Relaxed structures: NaAg2InCl6

In NaAg2InCl6, every In atom was replaced by Al, Sc, Ga or Tl. Each began in the structure of NaAg2InCl6, and the atoms and the lattice relaxed within its symmetry.

NaAg2InCl6 (R3), relaxed in vdW-DF3-opt2 (Quantum ESPRESSO):
{"group": "R3", "cell": {"a": 6.816, "c": 17.855}, "sites": [["Ag", "3a", 0, 0, 0.2037], ["Ag", "3a", 0, 0, 0.7187], ["Cl", "9b", 0.0019, 0.7038, 0.5949], ["Cl", "9b", 0.0341, 0.3395, 0.0973], ["In", "3a", 0, 0, 0.5078], ["Na", "3a", 0, 0, 0.9986]]}

NaAg2InCl6 (R3), relaxed in LDA (GPAW):
{"group": "R3", "cell": {"a": 6.624, "c": 17.57}, "sites": [["Ag", "3a", 0, 0, 0.2874], ["Ag", "3a", 0, 0, 0.8016], ["Cl", "9b", 0.004, 0.3606, 0.2344], ["Cl", "9b", 0.0066, 0.7049, 0.4034], ["In", "3a", 0, 0, 0.4914], ["Na", "3a", 0, 0, 0.001]]}

NaAg2InCl6 (R3), relaxed in r2SCAN+SOC (our DFT code):
{"group": "R3", "cell": {"a": 6.808, "c": 18.151}, "sites": [["Ag", "3a", 0, 0, 0.2865], ["Ag", "3a", 0, 0, 0.7978], ["Cl", "9b", 0.0091, 0.3684, 0.2341], ["Cl", "9b", 0.0396, 0.6708, 0.0725], ["In", "3a", 0, 0, 0.4914], ["Na", "3a", 0, 0, 0.9989]]}

NaAg2InCl6 (R3), relaxed in WC (SIESTA):
{"group": "R3", "cell": {"a": 6.817, "c": 18.023}, "sites": [["Ag", "3a", 0, 0, 0.2867], ["Ag", "3a", 0, 0, 0.803], ["Cl", "9b", 0.0049, 0.3631, 0.2335], ["Cl", "9b", 0.0123, 0.7119, 0.4028], ["In", "3a", 0, 0, 0.4911], ["Na", "3a", 0, 0, 0.0048]]}

NaAg2AlCl6 (R3), relaxed in r2SCAN (our DFT code):
{"group": "R3", "cell": {"a": 6.672, "c": 17.417}, "sites": [["Ag", "3a", 0, 0, 0.2109], ["Ag", "3a", 0, 0, 0.7254], ["Al", "3a", 0, 0, 0.5083], ["Cl", "9b", 0.0187, 0.7275, 0.5876], ["Cl", "9b", 0.0598, 0.3639, 0.0986], ["Na", "3a", 0, 0, 0.0024]]}

NaAg2AlCl6 (R3), relaxed in r2SCAN+SOC (our DFT code):
{"group": "R3", "cell": {"a": 6.671, "c": 17.414}, "sites": [["Ag", "3a", 0, 0, 0.2743], ["Ag", "3a", 0, 0, 0.7889], ["Al", "3a", 0, 0, 0.4918], ["Cl", "9b", 0.0292, 0.3027, 0.5682], ["Cl", "9b", 0.0608, 0.6853, 0.0791], ["Na", "3a", 0, 0, 0.9977]]}

NaAg2AlCl6 (R3), relaxed in HSE06 (our DFT code):
{"group": "R3", "cell": {"a": 6.72, "c": 17.652}, "sites": [["Ag", "3a", 0, 0, 0.2704], ["Ag", "3a", 0, 0, 0.7866], ["Al", "3a", 0, 0, 0.4923], ["Cl", "9b", 0.0277, 0.2996, 0.5679], ["Cl", "9b", 0.0625, 0.684, 0.0808], ["Na", "3a", 0, 0, 0.9991]]}

NaAg2ScCl6 (R3), relaxed in r2SCAN (our DFT code):
{"group": "R3", "cell": {"a": 6.77, "c": 18.084}, "sites": [["Ag", "3a", 0, 0, 0.2873], ["Ag", "3a", 0, 0, 0.7939], ["Cl", "9b", 0.0132, 0.3718, 0.2343], ["Cl", "9b", 0.0449, 0.6778, 0.0742], ["Na", "3a", 0, 0, 0.9964], ["Sc", "3a", 0, 0, 0.4917]]}

NaAg2ScCl6 (R3), relaxed in r2SCAN+SOC (our DFT code):
{"group": "R3", "cell": {"a": 6.769, "c": 18.085}, "sites": [["Ag", "3a", 0, 0, 0.2061], ["Ag", "3a", 0, 0, 0.7128], ["Cl", "9b", 0.0111, 0.7115, 0.5925], ["Cl", "9b", 0.0384, 0.3464, 0.099], ["Na", "3a", 0, 0, 0.0036], ["Sc", "3a", 0, 0, 0.5084]]}

NaAg2GaCl6 (R3), relaxed in r2SCAN (our DFT code):
{"group": "R3", "cell": {"a": 6.7, "c": 17.58}, "sites": [["Ag", "3a", 0, 0, 0.207], ["Ag", "3a", 0, 0, 0.7219], ["Cl", "9b", 0.0139, 0.7217, 0.5895], ["Cl", "9b", 0.0539, 0.3597, 0.0991], ["Ga", "3a", 0, 0, 0.5089], ["Na", "3a", 0, 0, 0.0019]]}

NaAg2GaCl6 (R3), relaxed in r2SCAN+SOC (our DFT code):
{"group": "R3", "cell": {"a": 6.7, "c": 17.578}, "sites": [["Ag", "3a", 0, 0, 0.2778], ["Ag", "3a", 0, 0, 0.7928], ["Cl", "9b", 0.0263, 0.3872, 0.2343], ["Cl", "9b", 0.0549, 0.6805, 0.0772], ["Ga", "3a", 0, 0, 0.4911], ["Na", "3a", 0, 0, 0.9982]]}

NaAg2GaCl6 (R3), relaxed in HSE06 (our DFT code):
{"group": "R3", "cell": {"a": 6.753, "c": 17.805}, "sites": [["Ag", "3a", 0, 0, 0.2093], ["Ag", "3a", 0, 0, 0.7251], ["Cl", "9b", 0.0129, 0.7238, 0.588], ["Cl", "9b", 0.0557, 0.3623, 0.0994], ["Ga", "3a", 0, 0, 0.5084], ["Na", "3a", 0, 0, 0.0004]]}

NaAg2TlCl6 (R3), relaxed in PBEsol (our DFT code):
{"group": "R3", "cell": {"a": 6.781, "c": 18.285}, "sites": [["Ag", "3a", 0, 0, 0.2944], ["Ag", "3a", 0, 0, 0.803], ["Cl", "9b", 0.0161, 0.7082, 0.4016], ["Cl", "9b", 0.0167, 0.3384, 0.5657], ["Na", "3a", 0, 0, 0.0023], ["Tl", "3a", 0, 0, 0.4931]]}

NaAg2TlCl6 (R3), relaxed in vdW-DF3-opt2 (Quantum ESPRESSO):
{"group": "R3", "cell": {"a": 6.865, "c": 18.116}, "sites": [["Ag", "3a", 0, 0, 0.2022], ["Ag", "3a", 0, 0, 0.7111], ["Cl", "9b", 0.0067, 0.3577, 0.765], ["Cl", "9b", 0.0345, 0.6727, 0.2646], ["Na", "3a", 0, 0, 0.9975], ["Tl", "3a", 0, 0, 0.5059]]}

NaAg2TlCl6 (R3), relaxed in LDA (GPAW):
{"group": "R3", "cell": {"a": 6.672, "c": 17.773}, "sites": [["Ag", "3a", 0, 0, 0.2925], ["Ag", "3a", 0, 0, 0.8022], ["Cl", "9b", 0.014, 0.7049, 0.4008], ["Cl", "9b", 0.0204, 0.3416, 0.5671], ["Na", "3a", 0, 0, 0.0026], ["Tl", "3a", 0, 0, 0.4936]]}

NaAg2TlCl6 (R3), relaxed in r2SCAN+SOC (our DFT code):
{"group": "R3", "cell": {"a": 6.852, "c": 18.386}, "sites": [["Ag", "3a", 0, 0, 0.2004], ["Ag", "3a", 0, 0, 0.7087], ["Cl", "9b", 0.0012, 0.3562, 0.7663], ["Cl", "9b", 0.0351, 0.6704, 0.2635], ["Na", "3a", 0, 0, 0.9998], ["Tl", "3a", 0, 0, 0.5073]]}

NaAg2TlCl6 (R3), relaxed in HSE06 (our DFT code):
{"group": "R3", "cell": {"a": 6.915, "c": 18.503}, "sites": [["Ag", "3a", 0, 0, 0.2877], ["Ag", "3a", 0, 0, 0.7956], ["Cl", "9b", 0.001, 0.7046, 0.405], ["Cl", "9b", 0.0025, 0.3611, 0.2338], ["Na", "3a", 0, 0, 0.0018], ["Tl", "3a", 0, 0, 0.4934]]}

NaAg2TlCl6 (R3), relaxed in WC (SIESTA):
{"group": "R3", "cell": {"a": 6.87, "c": 18.231}, "sites": [["Ag", "3a", 0, 0, 0.2914], ["Ag", "3a", 0, 0, 0.8031], ["Cl", "9b", 0.0204, 0.7122, 0.4001], ["Cl", "9b", 0.0224, 0.3421, 0.5664], ["Na", "3a", 0, 0, 0.0071], ["Tl", "3a", 0, 0, 0.4935]]}

NaAg2GaCl6 (R3), held on the lattice of NaAg2InCl6, relaxed in r2SCAN (our DFT code):
{"group": "R3", "cell": {"a": 6.809, "c": 18.154}, "sites": [["Ag", "3a", 0, 0, 0.2027], ["Ag", "3a", 0, 0, 0.7177], ["Cl", "9b", 0.0061, 0.7211, 0.5893], ["Cl", "9b", 0.0518, 0.3635, 0.1023], ["Ga", "3a", 0, 0, 0.5099], ["Na", "3a", 0, 0, 0.0002]]}

NaAg2GaCl6 (R3), held on the lattice of NaAg2InCl6, relaxed in PBEsol (our DFT code):
{"group": "R3", "cell": {"a": 6.736, "c": 18.077}, "sites": [["Ag", "3a", 0, 0, 0.1975], ["Ag", "3a", 0, 0, 0.7149], ["Cl", "9b", 0.0438, 0.3625, 0.1036], ["Cl", "9b", 0.054, 0.6735, 0.2576], ["Ga", "3a", 0, 0, 0.5108], ["Na", "3a", 0, 0, 0.9985]]}

NaAg2GaCl6 (R3), held on the lattice of NaAg2InCl6, relaxed in r2SCAN+SOC (our DFT code):
{"group": "R3", "cell": {"a": 6.808, "c": 18.151}, "sites": [["Ag", "3a", 0, 0, 0.2818], ["Ag", "3a", 0, 0, 0.7972], ["Cl", "9b", 0.0216, 0.3032, 0.5644], ["Cl", "9b", 0.0543, 0.6728, 0.0774], ["Ga", "3a", 0, 0, 0.4902], ["Na", "3a", 0, 0, 0.9998]]}
